Relaxed structures: Ca3Ni8In

In Ca3Ni8In at 5 GPa, every In atom was replaced by Ga, Cd or Sn. Each began in the structure of Ca3Ni8In, and the atoms and the lattice relaxed at 5 GPa within its symmetry.

Ca3Ni8In (R3m), at 5 GPa, relaxed in SOGGA (VASP):
{"group": "R3m", "cell": {"a": 4.868, "c": 23.96}, "sites": [["Ca", "3a", 0, 0, 0.0005], ["Ca", "3a", 0, 0, 0.1264], ["Ca", "3a", 0, 0, 0.5017], ["In", "3a", 0, 0, 0.6254], ["Ni", "3a", 0, 0, 0.3132], ["Ni", "3a", 0, 0, 0.8136], ["Ni", "9b", 0.0027, 0.5013, 0.5654], ["Ni", "9b", 0.1692, 0.3384, 0.3952]]}

Ca3Ni8Ga (R3m), at 5 GPa, relaxed in r2SCAN (VASP):
{"group": "R3m", "cell": {"a": 4.869, "c": 23.925}, "sites": [["Ca", "3a", 0, 0, 0.0013], ["Ca", "3a", 0, 0, 0.4955], ["Ca", "3a", 0, 0, 0.8741], ["Ga", "3a", 0, 0, 0.3729], ["Ni", "3a", 0, 0, 0.1866], ["Ni", "3a", 0, 0, 0.6872], ["Ni", "9b", 0.0064, 0.5032, 0.9395], ["Ni", "9b", 0.1677, 0.3354, 0.767]]}

Ca3Ni8Ga (R3m), at 5 GPa, relaxed in PBEsol (VASP):
{"group": "R3m", "cell": {"a": 4.841, "c": 23.779}, "sites": [["Ca", "3a", 0, 0, 0.1259], ["Ca", "3a", 0, 0, 0.5042], ["Ca", "3a", 0, 0, 0.9989], ["Ga", "3a", 0, 0, 0.6268], ["Ni", "3a", 0, 0, 0.3129], ["Ni", "3a", 0, 0, 0.8135], ["Ni", "9b", 0.0021, 0.501, 0.5661], ["Ni", "9b", 0.1696, 0.3392, 0.3941]]}

Ca3Ni8Ga (R3m), at 5 GPa, relaxed in SOGGA (VASP):
{"group": "R3m", "cell": {"a": 4.828, "c": 23.721}, "sites": [["Ca", "3a", 0, 0, 0.001], ["Ca", "3a", 0, 0, 0.496], ["Ca", "3a", 0, 0, 0.874], ["Ga", "3a", 0, 0, 0.3734], ["Ni", "3a", 0, 0, 0.1865], ["Ni", "3a", 0, 0, 0.6871], ["Ni", "9b", 0.006, 0.503, 0.9393], ["Ni", "9b", 0.1678, 0.3355, 0.7671]]}

Ca3Ni8Cd (R3m), at 5 GPa, relaxed in r2SCAN (VASP):
{"group": "R3m", "cell": {"a": 4.904, "c": 24.167}, "sites": [["Ca", "3a", 0, 0, 0.126], ["Ca", "3a", 0, 0, 0.5031], ["Ca", "3a", 0, 0, 0.9993], ["Cd", "3a", 0, 0, 0.6259], ["Ni", "3a", 0, 0, 0.3132], ["Ni", "3a", 0, 0, 0.8137], ["Ni", "9b", 0.0019, 0.5009, 0.5651], ["Ni", "9b", 0.1687, 0.3374, 0.3954]]}

Ca3Ni8Cd (R3m), at 5 GPa, relaxed in PBEsol (VASP):
{"group": "R3m", "cell": {"a": 4.874, "c": 23.996}, "sites": [["Ca", "3a", 0, 0, 0.126], ["Ca", "3a", 0, 0, 0.5028], ["Ca", "3a", 0, 0, 0.9995], ["Cd", "3a", 0, 0, 0.6259], ["Ni", "3a", 0, 0, 0.3133], ["Ni", "3a", 0, 0, 0.8137], ["Ni", "9b", 0.0018, 0.5009, 0.565], ["Ni", "9b", 0.1685, 0.3369, 0.3954]]}

Ca3Ni8Cd (R3m), at 5 GPa, relaxed in SOGGA (VASP):
{"group": "R3m", "cell": {"a": 4.862, "c": 23.933}, "sites": [["Ca", "3a", 0, 0, 0.1261], ["Ca", "3a", 0, 0, 0.5027], ["Ca", "3a", 0, 0, 0.9996], ["Cd", "3a", 0, 0, 0.6259], ["Ni", "3a", 0, 0, 0.3133], ["Ni", "3a", 0, 0, 0.8137], ["Ni", "9b", 0.0019, 0.501, 0.5651], ["Ni", "9b", 0.1685, 0.337, 0.3954]]}

Ca3Ni8Sn (R3m), at 5 GPa, relaxed in r2SCAN (VASP):
{"group": "R3m", "cell": {"a": 4.915, "c": 24.148}, "sites": [["Ca", "3a", 0, 0, 0.4988], ["Ca", "3a", 0, 0, 0.8733], ["Ca", "3a", 0, 0, 0.9988], ["Ni", "3a", 0, 0, 0.1867], ["Ni", "3a", 0, 0, 0.6867], ["Ni", "9b", 0.0056, 0.5028, 0.9386], ["Ni", "9b", 0.1683, 0.3366, 0.7675], ["Sn", "3a", 0, 0, 0.3747]]}

Ca3Ni8Sn (R3m), at 5 GPa, relaxed in PBEsol (VASP):
{"group": "R3m", "cell": {"a": 4.886, "c": 23.985}, "sites": [["Ca", "3a", 0, 0, 0.0012], ["Ca", "3a", 0, 0, 0.1267], ["Ca", "3a", 0, 0, 0.5011], ["Ni", "3a", 0, 0, 0.3134], ["Ni", "3a", 0, 0, 0.8134], ["Ni", "9b", 0.003, 0.5015, 0.5656], ["Ni", "9b", 0.1692, 0.3384, 0.3949], ["Sn", "3a", 0, 0, 0.6253]]}

Ca3Ni8Sn (R3m), at 5 GPa, relaxed in SOGGA (VASP):
{"group": "R3m", "cell": {"a": 4.874, "c": 23.923}, "sites": [["Ca", "3a", 0, 0, 0.499], ["Ca", "3a", 0, 0, 0.8733], ["Ca", "3a", 0, 0, 0.9987], ["Ni", "3a", 0, 0, 0.1866], ["Ni", "3a", 0, 0, 0.6866], ["Ni", "9b", 0.0052, 0.5026, 0.9385], ["Ni", "9b", 0.1682, 0.3365, 0.7676], ["Sn", "3a", 0, 0, 0.3747]]}
